Computed properties of NbPtIn (F-43m)

NbPtIn was modelled from NbPtGa (F-43m) by replacing Ga by In.

We optimised the atoms and lattice with plane-wave r2SCAN in VASP, keeping the symmetry. We then ran G0W0@r2SCAN (VASP) on the result.

Computing times, on virtual CPUs of a shared Intel Xeon server
Method | k-points | One run
r2SCAN (VASP) | 9×9×9 | not given
r2SCAN-L (VASP) | 9×9×9 | not given
SCAN (GPAW) | 9×9×9 | 64 s on 2 CPUs
PBE0 (VASP) | 5×5×5 | not given
HSE06 (VASP) | 4×4×4 | not given
G0W0@r2SCAN (VASP) | 6×6×6 | not given
QSGW (VASP) | 4×4×4 | not given
RPA@r2SCAN (VASP) | n/a | not given
PBEsol+DMFT (w2dynamics) | 16×16×16 | not given
One run is the wall time to compute the 3-atom cell from scratch, at fixed geometry with those k-points, plus any analysis of its bands, orbitals and charges, which differs between methods. Semilocal runs correct the energies, forces and stresses of HSE06 (VASP) for a coarse k-mesh, and a single run's time leaves them out. The RPA's time for a cell covers about twenty starts of its program, on the primitive cell and several k-meshes, which count as one run. DMFT's k-points and times are for primitive cells, which can have fewer atoms, and one run covers its bands and all the iterations of its loop.

The G0W0@r2SCAN gap is rough, as its basis and k-mesh aren't fully converged. Spin-orbit coupling is left out of the gap, though the crystal holds Pt. A mobility here is the drift mobility that phonons alone allow, with no impurities, defects or alloy disorder; a Hall mobility can be 0.6 to 2 times that. It is from the Boltzmann equation at the r2SCAN geometry, with bands fitted to a separate HSE06 run and spin–orbit coupling added. The phonons and couplings are PBEsol's, as the program for them takes no meta-GGA. The phonons are adjusted to match the speeds of sound and zone-centre vibrations of r2SCAN (VASP), and PBEsol's permittivity is lowered by a rule tuned to measured ones. In tests with r2SCAN the mobility was 0.7 to 1.2 times the highest measured one for the purest crystals (Si, Ge, GaAs and InP). Across 33 crystals this ratio was typically 1.3, as it was with PBEsol, and between 0.8 and 5 in four cases out of five. A change of under about 10% can be numerical.

The crystal is cubic (F-43m). Its primitive cell in extended XYZ format, in Å:
3
Lattice="0 3.1197 3.1197 3.1197 0 3.1197 3.1197 3.1197 0" pbc="T T T"
In 3.12 3.12 3.12
Nb 0 0 0
Pt 4.68 4.68 4.68

Band gap (eV): r2SCAN gives 0.71, G0W0@r2SCAN gives 1.03
Formation energy (eV/atom): r2SCAN gives −0.563
Volume per atom (Å³): r2SCAN gives 20.24
Electron mobility at 300 K (mean over directions), in cm²/(V s): r2SCAN gives 794

In r2SCAN the gap is direct; the valence edge is mainly In p and Pt p; the conduction edge is mainly Nb d. QSGW tends to overestimate gaps. The self-consistent QSGW in the program VASP gives a band gap of 0.92 eV. PBE0 typically makes a semiconductor's gap 0.5 eV too wide. The hybrid PBE0 in the program VASP disagrees on the band gap, giving 1.65 eV. SCAN in the program GPAW disagrees on the formation energy, giving −0.745 eV/atom. Dynamical mean-field theory (PBEsol+DMFT in w2dynamics; U = 3 eV and J = 0.48 eV on Nb d) describes the paramagnet at 600 K. Such results depend on U and J, and a gap is typically 0.6 eV off. The paramagnet is an insulator, whose states are 57% Nb d just below the gap and 78% just above. It has a gap of about 0.5 eV and no large unscreened d moment.

At 0 K, r2SCAN finds no imaginary vibration at the zone centre. The RPA's numerical error is about 5 meV per atom in a crystal with a clear gap and 15 in one without, or at times three times that, so it doesn't resolve smaller differences. In RPA@r2SCAN (VASP), at the r2SCAN geometry, this crystal's formation energy from the elements is −0.470 eV/atom.